Orthorhombic Sc8Se5S from first principles

Sc8Se5S was derived from Sc4S3 (Cmmm) by replacing 83.3% of the S by Se in an ordered pattern.

Method
VASP relaxed the cell in r2SCAN, with PBE PAW potentials (S, Sc_sv, Se), a 450 eV cutoff, Gaussian smearing of 0.1 eV. A copy was also relaxed with PBEsol (VASP) and the machine-learned potential MACE-MPA-0.

Computing times, on virtual CPUs of a shared AMD EPYC server
Method | k-points | One run
r2SCAN (VASP) | 6×6×6 | 3.1 min on 12 CPUs
PBEsol (VASP) | 6×6×6 | 3.6 min on 6 CPUs
MACE-MPA-0 | n/a | under 1 s on 1 CPU
One run is the wall time to compute the 14-atom cell from scratch, at fixed geometry with those k-points, plus any analysis of its bands, orbitals and charges, which differs between methods.

The formation energy's elemental references include the S8 molecule. The density of states is a broadened average over interpolated bands, and can be 20% or more from the value at the Fermi level itself.

Properties
Property | r2SCAN | PBEsol | MACE-MPA-0
Formation energy (eV/atom) | −1.552 | −1.446 | −1.358
Volume per atom (Å³) | 21.56 | 20.87 | 21.48
Bulk modulus (GPa) | n/a | n/a | 66
Density of states within 0.4 eV of E_F (states/eV per atom) | 0.59 | 0.58 | n/a

It has no band gap in r2SCAN, and the states at the Fermi level are mainly Sc d. r2SCAN in the program GPAW has no result, as it didn't converge within the allowed steps. PBEsol in the program GPAW has no result, as it didn't converge within the allowed steps.

Stability
At 0 K, MACE-MPA-0 finds no imaginary vibration at the zone centre. Its r2SCAN energy of mixing from Sc4S3 and Sc4Se3 in the Cmmm structure is +8 meV/atom.

Structure
{"space_group": "Immm (No. 71)", "abc_angstrom": [7.498, 7.584, 10.616], "angles": [90, 90, 90], "sites": [["Se", "2c", 0, 0, 0.5], ["S", "2b", 0.5, 0, 0], ["Se", "8k", 0.25, 0.25, 0.25], ["Sc", "8n", 0.2494, 0.2335, 0], ["Sc", "4i", 0, 0, 0.2421], ["Sc", "4j", 0.5, 0, 0.24]]}